Relaxed structures: InAl3P2As2

In InAl3P2As2, every P atom was replaced by N or Sb. Each began in the structure of InAl3P2As2, and the atoms and the lattice relaxed within its symmetry.

InAl3N2As2 (P3m1), relaxed in r2SCAN:
{"group": "P3m1", "cell": {"a": 3.682, "c": 11.879}, "sites": [["Al", "1b", "1/3", "2/3", 0.5492], ["Al", "1c", "2/3", "1/3", 0.2581], ["Al", "1c", "2/3", "1/3", 0.745], ["As", "1b", "1/3", "2/3", 0.175], ["As", "1c", "2/3", "1/3", 0.4633], ["In", "1b", "1/3", "2/3", 0.9533], ["N", "1b", "1/3", "2/3", 0.7073], ["N", "1c", "2/3", "1/3", 0.9007]]}

InAl3N2As2 (P3m1), relaxed in PBEsol:
{"group": "P3m1", "cell": {"a": 3.673, "c": 11.892}, "sites": [["Al", "1b", "1/3", "2/3", 0.55], ["Al", "1c", "2/3", "1/3", 0.2581], ["Al", "1c", "2/3", "1/3", 0.7446], ["As", "1b", "1/3", "2/3", 0.1738], ["As", "1c", "2/3", "1/3", 0.4632], ["In", "1b", "1/3", "2/3", 0.953], ["N", "1b", "1/3", "2/3", 0.7084], ["N", "1c", "2/3", "1/3", 0.901]]}
